Relaxed structures: LaPd2Sn2

Films of LaPd2Sn2 with (010) faces were cut to different thicknesses. Each has the bulk's composition, and bare surfaces. Indices refer to the conventional cell of the ordered crystal (C2/m). The in-plane lattice was held at the bulk's, and all atoms relaxed.

The (010) surface of LaPd2Sn2 (C2/m), 3.4 Å film, relaxed in r2SCAN:
5
Lattice="6.3203 -0.0144 0 -2.6879 5.368 0 0 0 15.8499" pbc="T T F"
Pd 3.16 -0.007 6.578
Sn 5.192 1.074 7.925
La 1.816 2.677 7.925
Sn -1.559 4.28 7.925
Pd 3.16 -0.007 9.272

The (010) surface of LaPd2Sn2 (C2/m), 3.4 Å film, relaxed in PBEsol:
5
Lattice="6.2556 0.0003 0 -2.6481 5.2807 0 0 0 15.8499" pbc="T T F"
Pd 3.128 0 6.57
Sn 5.129 1.07 7.925
La 1.804 2.64 7.925
Sn -1.522 4.211 7.925
Pd 3.128 0 9.28

The (010) surface of LaPd2Sn2 (C2/m), 6.8 Å film, relaxed in r2SCAN:
10
Lattice="6.3203 -0.0144 0 -2.6879 5.368 0 0 0 19.2555" pbc="T T F"
Pd 3.16 -0.007 6.609
Sn 5.229 0.962 7.851
Sn -1.597 4.391 7.851
La 1.816 2.677 8.103
Pd 3.16 -0.007 9.356
Pd -1.344 2.684 9.9
La 0 0 11.152
Sn 2.907 1.7 11.404
Sn 0.725 3.654 11.404
Pd -1.344 2.684 12.647

The (010) surface of LaPd2Sn2 (C2/m), 6.8 Å film, relaxed in PBEsol:
10
Lattice="6.2556 0.0003 0 -2.6481 5.2807 0 0 0 19.2555" pbc="T T F"
Pd 3.128 0 6.619
Sn 5.181 0.987 7.835
Sn -1.573 4.294 7.835
La 1.804 2.64 8.127
Pd 3.128 0 9.345
Pd -1.324 2.64 9.911
La 0 0 11.128
Sn 2.878 1.654 11.42
Sn 0.729 3.627 11.42
Pd -1.324 2.64 12.637

The (010) surface of LaPd2Sn2 (C2/m), 13.6 Å film, relaxed in r2SCAN:
20
Lattice="6.3203 -0.0144 0 -2.6879 5.368 0 0 0 26.0668" pbc="T T F"
Pd 3.16 -0.007 6.583
Sn 5.221 0.937 7.855
Sn -1.589 4.417 7.855
La 1.816 2.677 8.056
Pd 3.16 -0.007 9.35
Pd -1.344 2.684 9.874
La 0 0 11.292
Sn 2.926 1.761 11.333
Sn 0.707 3.593 11.333
Pd -1.344 2.684 12.751
Pd 3.16 -0.007 13.316
Sn 5.211 0.902 14.734
Sn -1.578 4.452 14.734
La 1.816 2.677 14.775
Pd 3.16 -0.007 16.192
Pd -1.344 2.684 16.716
La 0 0 18.01
Sn 2.915 1.726 18.212
Sn 0.717 3.628 18.212
Pd -1.344 2.684 19.484

The (010) surface of LaPd2Sn2 (C2/m), 13.6 Å film, relaxed in PBEsol:
20
Lattice="6.2556 0.0003 0 -2.6481 5.2807 0 0 0 26.0668" pbc="T T F"
Pd 3.128 0 6.6
Sn 5.171 0.962 7.851
Sn -1.564 4.319 7.851
La 1.804 2.64 8.09
Pd 3.128 0 9.342
Pd -1.324 2.64 9.896
La 0 0 11.289
Sn 2.892 1.724 11.339
Sn 0.715 3.557 11.339
Pd -1.324 2.64 12.736
Pd 3.128 0 13.331
Sn 5.167 0.917 14.728
Sn -1.56 4.364 14.728
La 1.804 2.64 14.778
Pd 3.128 0 16.171
Pd -1.324 2.64 16.725
La 0 0 17.977
Sn 2.888 1.679 18.216
Sn 0.72 3.602 18.216
Pd -1.324 2.64 19.467
